Crystal record: V3As2O8 (P-1)

The starting structure is that of Cu3P2O8 (P-1), with Cu replaced by V, and P replaced by As.

Method
VASP relaxed the atoms and the lattice in PBE+U, with PBE PAW potentials (O, V_pv, As), a 520 eV cutoff, Gaussian smearing of 0.05 eV, U = 3.25 eV on V d and 5×5×2 k-points along the computed cell's own vectors. r2SCAN was run once at that geometry, with no U, from the same starting spins. The spins are collinear and spin–orbit coupling is left out, so no moment has an orbital part. An atom's moment is the part within a sphere round it, so the atoms' moments needn't add up to the cell's. In a test, such moments on V to Ni lay typically 0.2 to 0.4 μB from measured ordered moments. In a test, a search of spin orders like the one below ended with antiparallel spins for three in four known antiferromagnets, and with parallel ones for seven in eight ferromagnets.

Computing times, on virtual CPUs of a shared Intel Xeon server
Method | k-points | Work | Runs | Total CPU time
PBE+U (VASP) | 5×5×2 | 1 cell of 26 atoms, relaxed | 8 | 5.6 h
r2SCAN (VASP) | 5×5×2 | 1 cell of 26 atoms, fixed geometry | 1 | 1.9 h
A total includes any relaxation, mostly from another method's geometry, and further runs for band edges, spin states, other properties or references, whose cells and meshes can differ.

The atoms moved far, or the cell changed much in shape, as it relaxed. So its bonds may not be those of the starting structure. The PBE+U formation energy is against the pure elements, each relaxed by the same method but with no U on V. It includes the fitted corrections of Wang et al. (2021) that the Materials Project uses: −0.687 eV for each O and −1.700 eV for each V. In a test on known compounds, such values lay typically 0.05 eV per atom from measured enthalpies, and over 0.18 in one case of ten. It doesn't show whether the crystal is stable against other compounds.

Results
Net spin moment of the 26-atom cell: PBE+U gives 0.00 μB, r2SCAN gives 0.00 μB
Formation energy: PBE+U gives −1.930 eV/atom
Volume: PBE+U gives 12.07 Å³ per atom

In PBE+U the state given has antiparallel spins that cancel, and a gap at the computed k-points. Its spins started with sizes of 3 μB on V. The cell was doubled to hold this order. The crystal was first relaxed from a start with parallel spins, and two other patterns of signs were then tried at that geometry. The lower lay 55 meV per atom of V below the first state, so it was relaxed in its turn and is the one given. The first had parallel spins, with a net moment of 18.00 μB for this cell. An order that wasn't tried may lie lower. The relaxation kept the symmetry of the atoms and their starting spins. Any distortions of under 0.02 Å were then averaged out.

Structure
The crystal is triclinic (P-1). Its 26-atom cell in POSCAR format:
V3As2O8
1.0
5.2305 -0.1246 0.5242
1.9519 5.0061 0.6805
-0.1106 -0.0874 11.8503
O V As
16 6 4
Direct
0.6693 0.0342 0.1512
0.3307 0.4658 0.3488
0.7931 0.2462 0.4796
0.2069 0.2538 0.0204
0.6795 0.7977 0.4
0.8217 0.4833 0.2039
0.1783 0.0167 0.2961
0.3205 0.7023 0.1
0.6693 0.5342 0.6512
0.3307 0.9658 0.8488
0.7931 0.7462 0.9796
0.2069 0.7538 0.5204
0.6795 0.2977 0.9
0.8217 0.9833 0.7039
0.1783 0.5167 0.7961
0.3205 0.2023 0.6
0.7383 0.1557 0.316
0.2617 0.3443 0.184
0 0 0
0.7383 0.6557 0.816
0.2617 0.8443 0.684
0 0.5 0.5
0.6309 0.7388 0.1126
0.3691 0.7612 0.3874
0.6309 0.2388 0.6126
0.3691 0.2612 0.8874

Spin moments in μB, in the same order of atoms:
PBE+U: 0.00 0.00 0.00 0.00 0.00 0.01 −0.01 0.00 0.00 0.00 0.00 0.00 0.00 −0.01 0.01 0.00 2.65 −2.65 2.67 −2.65 2.65 −2.67 0.00 0.00 0.00 0.00
r2SCAN: 0.00 0.00 0.00 0.00 0.00 0.01 −0.01 0.00 0.00 0.00 0.00 0.00 0.00 −0.01 0.01 0.00 2.54 −2.54 2.57 −2.54 2.54 −2.57 0.00 0.00 0.00 0.00